Cd2MgZnTe4 (P2221)

Cd2MgZnTe4 was built from CdZnTe2 (I-42d) by making a 2 + 2 superlattice of Zn and Mg (001) planes.

How was it computed?
We optimised the atoms and lattice with plane-wave PBEsol in VASP, keeping the symmetry. We then ran the hybrid HSE06@PBE (GPAW) on the result. For comparison we relaxed it with the machine-learned potential PET-OMat-S.

Computing times, on virtual CPUs of a shared server
Method | k-points | One run
PBEsol (VASP) | 4×4×2 | not given
HSE06@PBE (GPAW) | 2×2×1 | 4.9 min on 4 CPUs
PET-OMat-S | n/a | under 1 s on 1 CPU
One run is the wall time to compute the 16-atom cell from scratch, at fixed geometry with those k-points, plus any analysis of its bands, orbitals and charges, which differs between methods.

Spin-orbit coupling is left out of the properties listed below, though the crystal holds Te.

Where are the atoms?
The crystal is orthorhombic (P2221). Its primitive cell in POSCAR format:
Cd2MgZnTe4
1.0
0 -6.3849 0
-6.3482 0 0
0 0 -12.7583
Mg Zn Cd Te
2 2 4 8
Direct
0.5 0 0.7541
0.5 0.5 0.4959
0 0.5 0.2447
0 0 0.0053
0 0.5 0.7546
0.5 0 0.2466
0.5 0.5 0.0034
0 0 0.4954
0.7445 0.75 0.625
0.2293 0.25 0.125
0.2555 0.25 0.625
0.7707 0.75 0.125
0.241 0.7651 0.8837
0.759 0.2651 0.3663
0.759 0.2349 0.8837
0.241 0.7349 0.3663

What is known of its stability?
At 0 K, PET-OMat-S finds no imaginary vibration in a supercell of 64 atoms.

What does the calculation predict?
Property | Method and value
Band gap (eV) | PBEsol gives 1.14, HSE06@PBE gives 2.01
Formation energy (eV/atom) | PBEsol gives −0.487, PET-OMat-S gives −0.566
Volume per atom (Å³) | PBEsol gives 32.32, PET-OMat-S gives 34.07
Bulk modulus (GPa) | PET-OMat-S gives 36
Harmonic-mean electron mass (m_e) | PBEsol gives 0.094

In PBEsol the gap is direct in this ordered cell; the valence edge is mainly Te p; the conduction edge is mainly Te s and Cd s.